Relaxed structures: Co2N

Shear strain was applied to Co2N between [010] and [100]. The strain is the decrease of the right angle between them, in hundredths of a radian. Only the atoms relaxed in the strained cells.

Co2N (Pnnm), relaxed in HISS (doubtful: it relaxed to a cell whose proportions differ from the given one's by over 8%):
{"group": "Pnnm", "cell": {"a": 4.088, "b": 4.774, "c": 2.686}, "sites": [["Co", "4g", 0.247, 0.3292, 0], ["N", "2a", 0, 0, 0]]}

Co2N (Pnnm), +1.8% shear strain between [010] and [100], relaxed in r2SCAN:
{"group": "P2/m", "cell": {"a": 4.202, "b": 2.788, "c": 4.554, "beta": 91.03}, "sites": [["Co", "2m", 0.2651, 0, 0.6732], ["Co", "2n", 0.2349, 0.5, 0.1721], ["N", "1a", 0, 0, 0], ["N", "1h", 0.5, 0.5, 0.5]]}

Co2N (Pnnm), +1.8% shear strain between [010] and [100], relaxed in PBEsol:
{"group": "P2/m", "cell": {"a": 4.222, "b": 2.792, "c": 4.485, "beta": 91.03}, "sites": [["Co", "2m", 0.2696, 0, 0.6757], ["Co", "2n", 0.2304, 0.5, 0.1747], ["N", "1a", 0, 0, 0], ["N", "1h", 0.5, 0.5, 0.5]]}

Co2N (Pnnm), +1.8% shear strain between [010] and [100], relaxed in HSE06:
{"group": "P2/m", "cell": {"a": 4.075, "b": 2.741, "c": 4.669, "beta": 91.03}, "sites": [["Co", "2m", 0.2559, 0, 0.6663], ["Co", "2n", 0.2441, 0.5, 0.1656], ["N", "1a", 0, 0, 0], ["N", "1h", 0.5, 0.5, 0.5]]}

Co2N (Pnnm), +1.8% shear strain between [010] and [100], relaxed in HISS (doubtful: it relaxed to a cell whose proportions differ from the given one's by over 8%):
{"group": "P2/m", "cell": {"a": 4.085, "b": 2.686, "c": 4.774, "beta": 91.04}, "sites": [["Co", "2m", 0.247, 0, 0.6713], ["Co", "2n", 0.2533, 0.5, 0.17], ["N", "1a", 0, 0, 0], ["N", "1h", 0.5, 0.5, 0.5]]}

Co2N (Pnnm), +3.6% shear strain between [010] and [100], relaxed in r2SCAN:
{"group": "P2/m", "cell": {"a": 4.203, "b": 2.788, "c": 4.554, "beta": 92.06}, "sites": [["Co", "2m", 0.2649, 0, 0.6735], ["Co", "2n", 0.2352, 0.5, 0.1713], ["N", "1a", 0, 0, 0], ["N", "1h", 0.5, 0.5, 0.5]]}

Co2N (Pnnm), +3.6% shear strain between [010] and [100], relaxed in PBEsol:
{"group": "P2/m", "cell": {"a": 4.222, "b": 2.792, "c": 4.485, "beta": 92.06}, "sites": [["Co", "2m", 0.2693, 0, 0.6761], ["Co", "2n", 0.2307, 0.5, 0.1739], ["N", "1a", 0, 0, 0], ["N", "1h", 0.5, 0.5, 0.5]]}

Co2N (Pnnm), +3.6% shear strain between [010] and [100], relaxed in HSE06:
{"group": "P2/m", "cell": {"a": 4.075, "b": 2.741, "c": 4.67, "beta": 92.07}, "sites": [["Co", "2m", 0.2561, 0, 0.6665], ["Co", "2n", 0.244, 0.5, 0.1652], ["N", "1a", 0, 0, 0], ["N", "1h", 0.5, 0.5, 0.5]]}

Co2N (Pnnm), +3.6% shear strain between [010] and [100], relaxed in HISS (doubtful: it relaxed to a cell whose proportions differ from the given one's by over 8%):
{"group": "P2/m", "cell": {"a": 4.086, "b": 2.686, "c": 4.774, "beta": 92.07}, "sites": [["Co", "2m", 0.2474, 0, 0.6718], ["Co", "2n", 0.253, 0.5, 0.1692], ["N", "1a", 0, 0, 0], ["N", "1h", 0.5, 0.5, 0.5]]}

Co2N (Pnnm), +5.4% shear strain between [010] and [100], relaxed in r2SCAN:
{"group": "P2/m", "cell": {"a": 4.204, "b": 2.788, "c": 4.555, "beta": 93.09}, "sites": [["Co", "2m", 0.2645, 0, 0.6738], ["Co", "2n", 0.2357, 0.5, 0.1704], ["N", "1a", 0, 0, 0], ["N", "1h", 0.5, 0.5, 0.5]]}

Co2N (Pnnm), +5.4% shear strain between [010] and [100], relaxed in PBEsol:
{"group": "P2/m", "cell": {"a": 4.223, "b": 2.792, "c": 4.486, "beta": 93.09}, "sites": [["Co", "2m", 0.2688, 0, 0.6762], ["Co", "2n", 0.2313, 0.5, 0.1729], ["N", "1a", 0, 0, 0], ["N", "1h", 0.5, 0.5, 0.5]]}

Co2N (Pnnm), +5.4% shear strain between [010] and [100], relaxed in HSE06:
{"group": "P2/m", "cell": {"a": 4.076, "b": 2.741, "c": 4.67, "beta": 93.1}, "sites": [["Co", "2m", 0.2562, 0, 0.6666], ["Co", "2n", 0.244, 0.5, 0.1647], ["N", "1a", 0, 0, 0], ["N", "1h", 0.5, 0.5, 0.5]]}

Co2N (Pnnm), +5.4% shear strain between [010] and [100], relaxed in HISS (doubtful: it relaxed to a cell whose proportions differ from the given one's by over 8%):
{"group": "P2/m", "cell": {"a": 4.087, "b": 2.686, "c": 4.775, "beta": 93.11}, "sites": [["Co", "2m", 0.2483, 0, 0.6723], ["Co", "2n", 0.2525, 0.5, 0.1684], ["N", "1a", 0, 0, 0], ["N", "1h", 0.5, 0.5, 0.5]]}
